Crystal record: SnNi3Au3In3 (P3m1)

SnNi3Au3In3 was derived from PdNi3Au3In3 (P3m1; itself made from Ni2In3 by substitution) by replacing Pd by Sn.

Method
VASP relaxed the cell in r2SCAN, with PBE PAW potentials (Ni, In_d, Sn_d, Au), a 500 eV cutoff, Gaussian smearing of 0.1 eV. A copy was also relaxed with PBEsol (VASP) and the machine-learned potential SevenNet-l3i5.

Computing times, on virtual CPUs of a shared Intel Xeon server
Method | k-points | One run
r2SCAN (VASP) | 9×9×3 | not given
r2SCAN (GPAW) | 9×9×3 | 3.9 min on 8 CPUs
PBEsol (VASP) | 9×9×3 | not given
revTPSS (VASP) | 9×9×3 | not given
TASK (VASP) | 9×9×3 | not given
SevenNet-l3i5 | n/a | under 1 s on 1 CPU
One run is the wall time to compute the 10-atom cell from scratch, at fixed geometry with those k-points, plus any analysis of its bands, orbitals and charges, which differs between methods.

An atom moved by 1.0 Å as the cell relaxed, so its bonds may not be those that it was built with. The properties listed below are for a state with no moment on Ni. The density of states is a broadened average over interpolated bands, and can be 20% or more from the value at the Fermi level itself.

Structure
{"space_group": "P3m1 (No. 156)", "abc_angstrom": [4.205, 4.205, 12.495], "angles": [90, 90, 120], "sites": [["Ni", "1b", 0.3333, 0.6667, 0.4415], ["Ni", "1a", 0, 0, 0.9879], ["Ni", "1a", 0, 0, 0.5666], ["Sn", "1b", 0.3333, 0.6667, 0.9114], ["In", "1b", 0.3333, 0.6667, 0.2319], ["In", "1c", 0.6667, 0.3333, 0.074], ["In", "1b", 0.3333, 0.6667, 0.655], ["Au", "1a", 0, 0, 0.3549], ["Au", "1a", 0, 0, 0.7772], ["Au", "1c", 0.6667, 0.3333, 0.4997]]}

Properties
Formation energy (eV/atom): r2SCAN gives −0.041, PBEsol gives −0.045, SevenNet-l3i5 gives −0.035
Volume per atom (Å³): r2SCAN gives 19.13, PBEsol gives 18.69, SevenNet-l3i5 gives 19.81
Density of states at E_F (states/eV per atom): r2SCAN gives 0.45, PBEsol gives 0.48

It has no band gap in r2SCAN.

Stability
At 0 K, SevenNet-l3i5 finds it unstable against strain.